Relaxed structures: MgLaZn

In MgLaZn, one Zn atom in 9 (next to 6 La and 3 Mg) was replaced by Li, Ni or Ga. All runs used one cell of 27 atoms, in which the atoms and the lattice relaxed.

MgLaZn (P31m), relaxed in r2SCAN:
{"group": "P31m", "cell": {"a": 7.459, "c": 4.715}, "sites": [["La", "3c", 0, 0.4206, 0.9999], ["Mg", "3c", 0, 0.7631, 0.5], ["Zn", "1a", 0, 0, 0.0007], ["Zn", "2b", "1/3", "2/3", 0.4999]]}

MgLaZn (P31m), relaxed in PBEsol:
{"group": "P31m", "cell": {"a": 7.349, "c": 4.655}, "sites": [["La", "3c", 0, 0.4214, 0.9998], ["Mg", "3c", 0, 0.7613, 0.5], ["Zn", "1a", 0, 0, 0.001], ["Zn", "2b", "1/3", "2/3", 0.4997]]}

MgLaZn (P31m), relaxed in HSE06:
{"group": "P31m", "cell": {"a": 7.493, "c": 4.765}, "sites": [["La", "3c", 0, 0.4196, 0], ["Mg", "3c", 0, 0.7623, 0.5], ["Zn", "1a", 0, 0, 0.0005], ["Zn", "2b", "1/3", "2/3", 0.4998]]}

Li substituting for Zn (next to 6 La and 3 Mg) in MgLaZn (P31m), 1 in 9, relaxed in r2SCAN:
{"group": "R3", "cell": {"a": 12.934, "c": 14.226}, "sites": [["La", "9b", 0.1894, 0.7195, 0.9957], ["La", "9b", 0.1897, 0.7198, 0.3366], ["La", "9b", 0.1931, 0.72, 0.6679], ["Li", "3a", 0, 0, 0.4999], ["Mg", "9b", 0.0749, 0.4884, 0.167], ["Mg", "9b", 0.0766, 0.49, 0.8326], ["Mg", "9b", 0.0796, 0.4933, 0.5006], ["Zn", "3a", 0, 0, 0.1669], ["Zn", "3a", 0, 0, 0.8331], ["Zn", "9b", 0.0001, 0.6695, 0.5], ["Zn", "9b", 0.0003, 0.3335, 0.9998]]}

Li substituting for Zn (next to 6 La and 3 Mg) in MgLaZn (P31m), 1 in 9, relaxed in PBEsol:
{"group": "R3", "cell": {"a": 12.733, "c": 14.053}, "sites": [["La", "9b", 0.1895, 0.7186, 0.6625], ["La", "9b", 0.1899, 0.7193, 0.0033], ["La", "9b", 0.1927, 0.7194, 0.3344], ["Li", "3a", 0, 0, 0.1668], ["Mg", "9b", 0.0762, 0.4899, 0.8337], ["Mg", "9b", 0.0776, 0.4913, 0.4991], ["Mg", "9b", 0.08, 0.4942, 0.1673], ["Zn", "3a", 0, 0, 0.5003], ["Zn", "3a", 0, 0, 0.8328], ["Zn", "9b", 0.0006, 0.3337, 0.6664], ["Zn", "9b", 0.0028, 0.6669, 0.8333]]}

Li substituting for Zn (next to 6 La and 3 Mg) in MgLaZn (P31m), 1 in 9, relaxed in HSE06:
{"group": "R3", "cell": {"a": 13.001, "c": 14.349}, "sites": [["La", "9b", 0.1896, 0.72, 0.6632], ["La", "9b", 0.1903, 0.7206, 0.0026], ["La", "9b", 0.1931, 0.7208, 0.3343], ["Li", "3a", 0, 0, 0.1667], ["Mg", "9b", 0.0756, 0.4893, 0.8335], ["Mg", "9b", 0.0773, 0.4908, 0.4994], ["Mg", "9b", 0.0796, 0.4938, 0.1672], ["Zn", "3a", 0, 0, 0.4995], ["Zn", "3a", 0, 0, 0.8338], ["Zn", "9b", 0.0001, 0.669, 0.1668], ["Zn", "9b", 0.0005, 0.3335, 0.6665]]}

Ni substituting for Zn (next to 6 La and 3 Mg) in MgLaZn (P31m), 1 in 9, relaxed in r2SCAN:
{"group": "R3", "cell": {"a": 12.955, "c": 13.865}, "sites": [["La", "9b", 0.1863, 0.1338, 0.6561], ["La", "9b", 0.1873, 0.135, 0.3433], ["La", "9b", 0.1922, 0.1407, 0.0006], ["Mg", "9b", 0.0736, 0.4881, 0.1652], ["Mg", "9b", 0.0758, 0.2504, 0.1694], ["Mg", "9b", 0.0796, 0.493, 0.4988], ["Ni", "3a", 0, 0, 0.4985], ["Zn", "3a", 0, 0, 0.1684], ["Zn", "3a", 0, 0, 0.8321], ["Zn", "9b", 0.0004, 0.6627, 0.5005], ["Zn", "9b", 0.0017, 0.3347, 0.6665]]}

Ni substituting for Zn (next to 6 La and 3 Mg) in MgLaZn (P31m), 1 in 9, relaxed in PBEsol:
{"group": "R3", "cell": {"a": 12.75, "c": 13.722}, "sites": [["La", "9b", 0.186, 0.1342, 0.6572], ["La", "9b", 0.1868, 0.1346, 0.3426], ["La", "9b", 0.1923, 0.141, 0.0003], ["Mg", "9b", 0.0759, 0.4905, 0.1654], ["Mg", "9b", 0.077, 0.2503, 0.169], ["Mg", "9b", 0.0801, 0.2532, 0.8324], ["Ni", "3a", 0, 0, 0.4989], ["Zn", "3a", 0, 0, 0.1678], ["Zn", "3a", 0, 0, 0.8326], ["Zn", "9b", 0.0015, 0.3344, 0.6665], ["Zn", "9b", 0.0039, 0.6704, 0.8336]]}

Ni substituting for Zn (next to 6 La and 3 Mg) in MgLaZn (P31m), 1 in 9, relaxed in HSE06:
{"group": "R3", "cell": {"a": 13.055, "c": 13.928}, "sites": [["La", "9b", 0.1871, 0.1328, 0.6538], ["La", "9b", 0.1881, 0.1343, 0.3454], ["La", "9b", 0.1919, 0.1398, 0.0006], ["Mg", "9b", 0.0724, 0.4879, 0.1651], ["Mg", "9b", 0.0745, 0.2484, 0.17], ["Mg", "9b", 0.0796, 0.2524, 0.8316], ["Ni", "3a", 0, 0, 0.4982], ["Zn", "3a", 0, 0, 0.1696], ["Zn", "3a", 0, 0, 0.8304], ["Zn", "9b", 0.0003, 0.6611, 0.5011], ["Zn", "9b", 0.0024, 0.3354, 0.6664]]}

Ga substituting for Zn (next to 6 La and 3 Mg) in MgLaZn (P31m), 1 in 9, relaxed in r2SCAN:
{"group": "R3", "cell": {"a": 12.955, "c": 14.095}, "sites": [["Ga", "3a", 0, 0, 0.4998], ["La", "9b", 0.1928, 0.1398, 0.9998], ["La", "9b", 0.1928, 0.14, 0.6668], ["La", "9b", 0.1931, 0.1391, 0.3336], ["Mg", "9b", 0.0783, 0.2546, 0.833], ["Mg", "9b", 0.0789, 0.254, 0.1668], ["Mg", "9b", 0.0789, 0.2532, 0.5001], ["Zn", "3a", 0, 0, 0.1671], ["Zn", "3a", 0, 0, 0.8335], ["Zn", "9b", 0.0004, 0.6668, 0.8333], ["Zn", "9b", 0.0005, 0.3338, 0.3331]]}

Ga substituting for Zn (next to 6 La and 3 Mg) in MgLaZn (P31m), 1 in 9, relaxed in PBEsol:
{"group": "R3", "cell": {"a": 12.764, "c": 13.918}, "sites": [["Ga", "3a", 0, 0, 0.4998], ["La", "9b", 0.1927, 0.1402, 0.6668], ["La", "9b", 0.1927, 0.1401, 0.9998], ["La", "9b", 0.1929, 0.1395, 0.3335], ["Mg", "9b", 0.0791, 0.254, 0.8331], ["Mg", "9b", 0.0796, 0.2536, 0.1667], ["Mg", "9b", 0.0797, 0.2531, 0.5001], ["Zn", "3a", 0, 0, 0.1669], ["Zn", "3a", 0, 0, 0.8336], ["Zn", "9b", 0.0003, 0.6668, 0.8334], ["Zn", "9b", 0.0005, 0.3338, 0.3331]]}

Ga substituting for Zn (next to 6 La and 3 Mg) in MgLaZn (P31m), 1 in 9, relaxed in HSE06:
{"group": "R3", "cell": {"a": 13.001, "c": 14.246}, "sites": [["Ga", "3a", 0, 0, 0.1661], ["La", "9b", 0.1924, 0.1388, 0.3325], ["La", "9b", 0.1925, 0.1393, 0.6667], ["La", "9b", 0.1931, 0.1382, 0.0008], ["Mg", "9b", 0.078, 0.2539, 0.4996], ["Mg", "9b", 0.0789, 0.2535, 0.8338], ["Mg", "9b", 0.0793, 0.2529, 0.1666], ["Zn", "3a", 0, 0, 0.4997], ["Zn", "3a", 0, 0, 0.8346], ["Zn", "9b", 0.0001, 0.666, 0.1668], ["Zn", "9b", 0.0004, 0.3329, 0.3331]]}
